Computed properties of AgInAl2Te4 (I-4)

AgInAl2Te4 was built from AgCuAl2Te4 (I-4) by replacing Cu by In.

PBEsol: plane-wave DFT (VASP), gave the structure
r2SCAN: meta-GGA DFT (GPAW), relaxed for itself
SG4: plane-wave DFT (VASP), relaxed for itself

Computing times, on virtual CPUs of a shared Intel Xeon server
Method | k-points | One run
PBEsol (VASP) | 8×8×8 | not given
SG4 (VASP) | 8×8×8 | not given
r2SCAN (GPAW) | 8×8×8 | 5.8 min on 8 CPUs
HSE06 (VASP) | 8×8×8 | not given
One run is the wall time to compute the 8-atom cell from scratch, at fixed geometry with those k-points, plus any analysis of its bands, orbitals and charges, which differs between methods. HSE06 (VASP) takes its exact exchange from every second k-point along each axis.

The cell's proportions changed by 65% as it relaxed. A machine-learned potential finds that this structure, once disturbed, distorts and gains at least 24 meV per atom. Spin-orbit coupling is left out of the properties listed below, though the crystal holds Te. SG4 is a GGA for solids, built on the semiclassical atom's expansion to fourth order. SG4 typically makes a semiconductor's gap 1.2 eV too narrow. The density of states is a broadened average over interpolated bands, and can be 20% or more from the value at the Fermi level itself.

The crystal is tetragonal (I-4). Its primitive cell in JSON:
{"lattice_angstrom": [[-3.6669, 3.6669, 4.3726], [3.6669, -3.6669, 4.3726], [3.6669, 3.6669, -4.3726]], "species": ["Al", "Al", "In", "Ag", "Te", "Te", "Te", "Te"], "fractional": [[0.5, 0.5, 0.0], [0.75, 0.25, 0.5], [0.25, 0.75, 0.5], [0.0, 0.0, 0.0], [0.1269, 0.6094, 0.9312], [0.3906, 0.3218, 0.5174], [0.6782, 0.1957, 0.0688], [0.8043, 0.8731, 0.4826]]}

Property | PBEsol | r2SCAN | SG4
Band gap (eV) | 0.00 | 0.21 | 0.00
Formation energy (eV/atom) | −0.197 | −0.341 | −0.158
Volume per atom (Å³) | 29.40 | 31.99 | 28.47
Density of states at E_F (states/eV per atom) | 0.09 | n/a | 0.09

It has no band gap in PBEsol, and the states at the Fermi level are mainly Te p and In s. mBEEF in the program VASP has no result, as it relaxes the crystal to another structure. The machine-learned potential PET-OMat-S has no result, as it relaxes the crystal to another structure.